Relaxed structures: Cu2CdGeTe4

In Cu2CdGeTe4, one Cd atom in 4 was replaced by Se or Pd. All runs used one cell of 32 atoms, in which the atoms and the lattice relaxed.

Se substituting for Cd in Cu2CdGeTe4 (I-42m), 1 in 4, relaxed in r2SCAN (VASP) (doubtful: the k-mesh, or the interpolation on it, may be too coarse):
32
Lattice="6.213 -6.3171 0.0419 -6.1793 -6.2828 -0.0707 6.0881 -0.0453 -11.7789" pbc="T T T"
Se 0.357 -6.798 -11.566
Te 4.388 -7.943 -10.233
Te 7.785 -4.698 -10.17
Te 4.581 -1.779 -10.218
Te 1.672 -4.387 -10.019
Cu 6.034 -9.346 -8.86
Cu 9.321 -6.373 -8.91
Cu 2.978 -6.273 -8.852
Cu 6.152 -3.242 -8.777
Te 4.66 -11.105 -7.577
Te 1.35 -7.768 -7.545
Te 7.638 -7.807 -7.547
Te 4.68 -4.884 -7.488
Cd 3.056 -9.407 -5.937
Ge -0.127 -6.261 -5.943
Ge 6.236 -6.283 -5.884
Cd 3.046 -3.151 -5.928
Te 1.465 -11.097 -4.282
Te -1.528 -7.809 -4.291
Te 4.725 -7.768 -4.299
Te 1.409 -4.834 -4.324
Cu -0.136 -3.224 -3.05
Cu -0.018 -9.433 -2.977
Cu -3.217 -6.369 -2.975
Cu 3.089 -6.255 -2.986
Te 1.633 -7.934 -1.682
Te -1.729 -4.686 -1.656
Te 4.543 -4.639 -1.645
Te 1.546 -1.85 -1.64
Ge 3.095 -9.4 -0.048
Cd 0.019 -6.267 -0.025
Ge 3.156 -3.214 -0.046

Se substituting for Cd in Cu2CdGeTe4 (I-42m), 1 in 4, relaxed in PBEsol (VASP) (doubtful: the k-mesh, or the interpolation on it, may be too coarse):
32
Lattice="6.1765 -6.2642 0.0364 -6.1206 -6.2083 -0.0824 6.0345 -0.072 -11.6762" pbc="T T T"
Se 0.444 -6.675 -11.447
Te 4.365 -7.866 -10.146
Te 7.714 -4.679 -10.074
Te 4.563 -1.74 -10.117
Te 1.657 -4.369 -9.911
Cu 9.25 -6.327 -8.85
Cu 5.986 -9.276 -8.804
Cu 2.955 -6.243 -8.77
Cu 6.091 -3.236 -8.722
Te 4.625 -11.007 -7.531
Te 7.597 -7.768 -7.518
Te 1.345 -7.727 -7.499
Te 4.628 -4.848 -7.442
Cd 3.054 -9.319 -5.9
Ge -0.106 -6.2 -5.891
Cd 3.029 -3.121 -5.891
Ge 6.201 -6.238 -5.85
Te 1.479 -10.978 -4.254
Te 4.687 -7.71 -4.256
Te 1.434 -4.777 -4.269
Te -1.519 -7.75 -4.246
Cu -0.031 -9.37 -2.97
Cu -3.198 -6.306 -2.978
Cu -0.148 -3.214 -3.039
Cu 3.078 -6.207 -2.948
Te 1.597 -7.861 -1.7
Te -1.713 -4.668 -1.664
Te 1.517 -1.833 -1.665
Te 4.554 -4.671 -1.59
Ge 3.102 -9.29 -0.07
Ge 3.135 -3.177 -0.066
Cd 0.038 -6.195 -0.037

Pd substituting for Cd in Cu2CdGeTe4 (I-42m), 1 in 4, relaxed in r2SCAN (VASP) (doubtful: the k-mesh, or the interpolation on it, may be too coarse):
{"group": "I-4m2", "cell": {"a": 8.663, "c": 24.005}, "sites": [["Cd", "2b", 0, 0, 0.5], ["Cd", "2c", 0, 0.5, 0.25], ["Cd", "2d", 0, 0.5, 0.75], ["Cu", "16j", 0.2451, 0.2486, 0.1235], ["Ge", "4e", 0, 0, 0.2516], ["Ge", "4f", 0, 0.5, 0.0019], ["Pd", "2a", 0, 0, 0], ["Te", "8i", 0, 0.2353, 0.8184], ["Te", "8i", 0, 0.2389, 0.3205], ["Te", "8i", 0, 0.2468, 0.065], ["Te", "8i", 0, 0.2658, 0.5682]]}

Pd substituting for Cd in Cu2CdGeTe4 (I-42m), 1 in 4, relaxed in PBEsol (VASP) (doubtful: the k-mesh, or the interpolation on it, may be too coarse):
{"group": "I-4m2", "cell": {"a": 8.602, "c": 23.814}, "sites": [["Cd", "2b", 0, 0, 0.5], ["Cd", "2c", 0, 0.5, 0.25], ["Cd", "2d", 0, 0.5, 0.75], ["Cu", "16j", 0.2457, 0.2481, 0.1237], ["Ge", "4e", 0, 0, 0.2521], ["Ge", "4f", 0, 0.5, 0.0021], ["Pd", "2a", 0, 0, 0], ["Te", "8i", 0, 0.2371, 0.8189], ["Te", "8i", 0, 0.242, 0.3214], ["Te", "8i", 0, 0.2432, 0.0656], ["Te", "8i", 0, 0.2641, 0.5687]]}
